Relaxed structures: PtPdGeSi

Films of PtPdGeSi with (100) faces were cut to different thicknesses. Each has the bulk's composition, and bare surfaces. Indices refer to the conventional cell of the ordered crystal (Pmn21). The in-plane lattice was held at the bulk's, and all atoms relaxed.

The (100) surface of PtPdGeSi (Pmn21), 5.3 Å film, relaxed in PBEsol (GPAW):
12
Lattice="5.696 0 0 0 6.0628 0 0 0 16.5632" pbc="T T F"
Ge 2.451 2.632 6.507
Si 5.313 0.353 6.636
Pd 4.349 4.219 6.638
Pt 1.422 4.887 6.702
Pd 1.368 1.232 8.282
Pt 4.301 1.855 8.282
Si 0.333 3.504 8.282
Ge 3.188 5.604 8.282
Si 5.313 0.353 9.928
Pd 4.349 4.219 9.925
Pt 1.422 4.887 9.861
Ge 2.451 2.632 10.057

The (100) surface of PtPdGeSi (Pmn21), 8.9 Å film, relaxed in PBEsol (GPAW):
20
Lattice="5.696 0 0 0 6.0628 0 0 0 20.1263" pbc="T T F"
Ge 2.43 2.597 6.428
Si 5.324 0.347 6.638
Pd 4.342 4.213 6.669
Pt 1.433 4.894 6.7
Pt 4.317 1.848 8.242
Pd 1.376 1.213 8.314
Si 0.378 3.508 8.257
Ge 3.182 5.586 8.296
Si 5.299 0.532 10.063
Ge 2.5 2.573 10.063
Pd 4.336 4.201 10.063
Pt 1.345 4.911 10.063
Pd 1.376 1.213 11.813
Ge 3.182 5.586 11.83
Pt 4.317 1.848 11.885
Si 0.378 3.508 11.869
Pt 1.433 4.894 13.426
Si 5.324 0.347 13.489
Pd 4.342 4.213 13.458
Ge 2.43 2.597 13.699
